Relaxed structures: MgB2

In MgB2, one Mg atom in 24 was replaced by Zn, Ag or Sn. All runs used one cell of 72 atoms, in which the atoms and the lattice relaxed.

MgB2 (P6/mmm), relaxed in r2SCAN+rVV10:
{"group": "P6/mmm", "cell": {"a": 3.069, "c": 3.498}, "sites": [["B", "2d", "1/3", "2/3", 0.5], ["Mg", "1a", 0, 0, 0]]}

Zn substituting for Mg in MgB2 (P6/mmm), 1 in 24, relaxed in r2SCAN:
{"group": "R-3m", "cell": {"a": 10.631, "c": 20.997}, "sites": [["B", "36i", 0, 0.1666, 0.25], ["B", "36i", 0, 0.1661, 0.9165], ["B", "36i", 0, 0.1667, 0.4166], ["B", "36i", 0.0001, 0.333, 0.083], ["Mg", "3b", 0, 0, 0.5], ["Mg", "6c", 0, 0, 0.167], ["Mg", "6c", 0, 0, 0.3333], ["Mg", "9d", 0, 0.5, 0.5], ["Mg", "9e", 0, 0.5, 0], ["Mg", "18h", 0.0003, 0.5002, 0.1665], ["Mg", "18h", 0.0007, 0.5003, 0.6666], ["Zn", "3a", 0, 0, 0]]}

Zn substituting for Mg in MgB2 (P6/mmm), 1 in 24, relaxed in PBEsol:
{"group": "R-3m", "cell": {"a": 10.61, "c": 20.933}, "sites": [["B", "36i", 0, 0.1667, 0.2499], ["B", "36i", 0, 0.166, 0.9166], ["B", "36i", 0, 0.1667, 0.4166], ["B", "36i", 0.0001, 0.333, 0.0829], ["Mg", "3b", 0, 0, 0.5], ["Mg", "6c", 0, 0, 0.1669], ["Mg", "6c", 0, 0, 0.3333], ["Mg", "9d", 0, 0.5, 0.5], ["Mg", "9e", 0, 0.5, 0], ["Mg", "18h", 0.0003, 0.5001, 0.1666], ["Mg", "18h", 0.0007, 0.5004, 0.6666], ["Zn", "3a", 0, 0, 0]]}

Zn substituting for Mg in MgB2 (P6/mmm), 1 in 24, relaxed in r2SCAN+rVV10:
{"group": "R-3m", "cell": {"a": 10.624, "c": 20.961}, "sites": [["B", "36i", 0, 0.1666, 0.25], ["B", "36i", 0, 0.1661, 0.9166], ["B", "36i", 0, 0.1667, 0.4166], ["B", "36i", 0.0001, 0.333, 0.0829], ["Mg", "3b", 0, 0, 0.5], ["Mg", "6c", 0, 0, 0.167], ["Mg", "6c", 0, 0, 0.3333], ["Mg", "9d", 0, 0.5, 0.5], ["Mg", "9e", 0, 0.5, 0], ["Mg", "18h", 0.0003, 0.5002, 0.1665], ["Mg", "18h", 0.0007, 0.5003, 0.6666], ["Zn", "3a", 0, 0, 0]]}

Ag substituting for Mg in MgB2 (P6/mmm), 1 in 24, relaxed in r2SCAN:
{"group": "R-3m", "cell": {"a": 10.637, "c": 21.094}, "sites": [["Ag", "3a", 0, 0, 0], ["B", "36i", 0, 0.1667, 0.2503], ["B", "36i", 0, 0.1668, 0.0858], ["B", "36i", 0.0001, 0.1667, 0.5835], ["B", "36i", 0.0001, 0.3335, 0.7497], ["Mg", "3b", 0, 0, 0.5], ["Mg", "6c", 0, 0, 0.1678], ["Mg", "6c", 0, 0, 0.3334], ["Mg", "9d", 0, 0.5, 0.5], ["Mg", "9e", 0, 0.5, 0], ["Mg", "18h", 0.0011, 0.5006, 0.166], ["Mg", "18h", 0.0012, 0.5006, 0.6667]]}

Ag substituting for Mg in MgB2 (P6/mmm), 1 in 24, relaxed in PBEsol:
{"group": "R-3m", "cell": {"a": 10.615, "c": 21.016}, "sites": [["Ag", "3a", 0, 0, 0], ["B", "36i", 0, 0.1667, 0.0854], ["B", "36i", 0, 0.1667, 0.4166], ["B", "36i", 0, 0.1668, 0.2502], ["B", "36i", 0.0001, 0.3332, 0.0829], ["Mg", "3b", 0, 0, 0.5], ["Mg", "6c", 0, 0, 0.1676], ["Mg", "6c", 0, 0, 0.3334], ["Mg", "9d", 0, 0.5, 0.5], ["Mg", "9e", 0, 0.5, 0], ["Mg", "18h", 0.001, 0.5005, 0.1661], ["Mg", "18h", 0.0012, 0.5006, 0.6666]]}

Ag substituting for Mg in MgB2 (P6/mmm), 1 in 24, relaxed in r2SCAN+rVV10:
{"group": "R-3m", "cell": {"a": 10.629, "c": 21.056}, "sites": [["Ag", "3a", 0, 0, 0], ["B", "36i", 0, 0.1667, 0.2502], ["B", "36i", 0, 0.1668, 0.0857], ["B", "36i", 0.0001, 0.1667, 0.5835], ["B", "36i", 0.0001, 0.3335, 0.7497], ["Mg", "3b", 0, 0, 0.5], ["Mg", "6c", 0, 0, 0.1678], ["Mg", "6c", 0, 0, 0.3334], ["Mg", "9d", 0, 0.5, 0.5], ["Mg", "9e", 0, 0.5, 0], ["Mg", "18h", 0.0011, 0.5006, 0.166], ["Mg", "18h", 0.0013, 0.5006, 0.6667]]}

Sn substituting for Mg in MgB2 (P6/mmm), 1 in 24, relaxed in r2SCAN:
{"group": "R-3m", "cell": {"a": 10.654, "c": 21.094}, "sites": [["B", "36i", 0, 0.1665, 0.4166], ["B", "36i", 0.0001, 0.3331, 0.5837], ["B", "36i", 0.0001, 0.1665, 0.2499], ["B", "36i", 0.0001, 0.1682, 0.0849], ["Mg", "3b", 0, 0, 0.5], ["Mg", "6c", 0, 0, 0.1681], ["Mg", "6c", 0, 0, 0.3334], ["Mg", "9d", 0, 0.5, 0.5], ["Mg", "9e", 0, 0.5, 0], ["Mg", "18h", 0.0017, 0.5009, 0.166], ["Mg", "18h", 0.0041, 0.502, 0.3334], ["Sn", "3a", 0, 0, 0]]}

Sn substituting for Mg in MgB2 (P6/mmm), 1 in 24, relaxed in PBEsol:
{"group": "R-3m", "cell": {"a": 10.637, "c": 21.023}, "sites": [["B", "36i", 0, 0.1665, 0.4166], ["B", "36i", 0.0001, 0.3331, 0.5836], ["B", "36i", 0.0001, 0.1666, 0.2498], ["B", "36i", 0.0001, 0.1682, 0.0849], ["Mg", "3b", 0, 0, 0.5], ["Mg", "6c", 0, 0, 0.1681], ["Mg", "6c", 0, 0, 0.3334], ["Mg", "9d", 0, 0.5, 0.5], ["Mg", "9e", 0, 0.5, 0], ["Mg", "18h", 0.0017, 0.5008, 0.1661], ["Mg", "18h", 0.0038, 0.5019, 0.3334], ["Sn", "3a", 0, 0, 0]]}

Sn substituting for Mg in MgB2 (P6/mmm), 1 in 24, relaxed in r2SCAN+rVV10:
{"group": "R-3m", "cell": {"a": 10.648, "c": 21.054}, "sites": [["B", "36i", 0, 0.1664, 0.4166], ["B", "36i", 0.0001, 0.3331, 0.5837], ["B", "36i", 0.0001, 0.1665, 0.2499], ["B", "36i", 0.0001, 0.1682, 0.0849], ["Mg", "3b", 0, 0, 0.5], ["Mg", "6c", 0, 0, 0.1681], ["Mg", "6c", 0, 0, 0.3334], ["Mg", "9d", 0, 0.5, 0.5], ["Mg", "9e", 0, 0.5, 0], ["Mg", "18h", 0.0017, 0.5008, 0.1661], ["Mg", "18h", 0.004, 0.502, 0.3334], ["Sn", "3a", 0, 0, 0]]}
